Crystal record: Ge2SSe3 (C2/m)

Ge2SSe3 was modelled from Hf2SSe3 (C2/m; itself made from HfSe2 by substitution) by replacing Hf by Zr, then replacing Zr by Ge.

Method
The geometry is from r2SCAN+rVV10 (our DFT code, 500 eV cutoff) under symmetry constraints. Single-point runs followed with BEEF-vdW (VASP). Values from rVV10 (our DFT code) follow a separate relaxation.

Computing times, on virtual CPUs of a shared AMD EPYC server
Method | k-points | One run
r2SCAN+rVV10 (our DFT code) | 8×8×8 | 4.1 min on 4 CPUs
r2SCAN+rVV10 (VASP) | 8×8×8 | not given
rVV10 (our DFT code) | 8×8×8 | 3.4 min on 4 CPUs
BEEF-vdW (VASP) | 8×8×8 | not given
r2SCAN (our DFT code) | 8×8×8 | 3.1 min on 2 CPUs
HSE03 (our DFT code) | 4×4×4 | 2.4 min on 4 CPUs
HSE06 (our DFT code) | 4×4×4 | 2.4 min on 4 CPUs
One run is the wall time to compute the 12-atom cell from scratch, at fixed geometry with those k-points, plus any analysis of its bands, orbitals and charges, which differs between methods.

The formation energy's elemental references include the S8 molecule. BEEF-vdW is a GGA with nonlocal correlation for dispersion forces, fitted with surface chemistry in mind. The density of states is a broadened average over interpolated bands, and can be 20% or more from the value at the Fermi level itself.

Properties
Method | Formation energy (eV/atom) | Volume per atom (Å³) | Density of states within 0.4 eV of E_F (states/eV per atom)
r2SCAN+rVV10 | −0.211 | 22.31 | 0.17
rVV10 | −0.123 | 22.98 | 0.41
BEEF-vdW | n/a | n/a | 0.25

It has no band gap in r2SCAN+rVV10, and the states at the Fermi level are mainly Se p.

Structure
data_Ge2SSe3
_symmetry_space_group_name_H-M 'C2/m'
_symmetry_Int_Tables_number 12
_cell_length_a 13.658
_cell_length_b 3.554
_cell_length_c 12.284
_cell_angle_alpha 90
_cell_angle_beta 116.1
_cell_angle_gamma 90
loop_
_atom_site_label
_atom_site_fract_x
_atom_site_fract_y
_atom_site_fract_z
S1 0.3918 0 0.1121
Se1 0.121 0 0.6465
Se2 0.1243 0 0.14
Se3 0.3764 0 0.6061
Ge1 0.0019 0 0.2475
Ge2 0 0.5 0
Ge3 0 0.5 0.5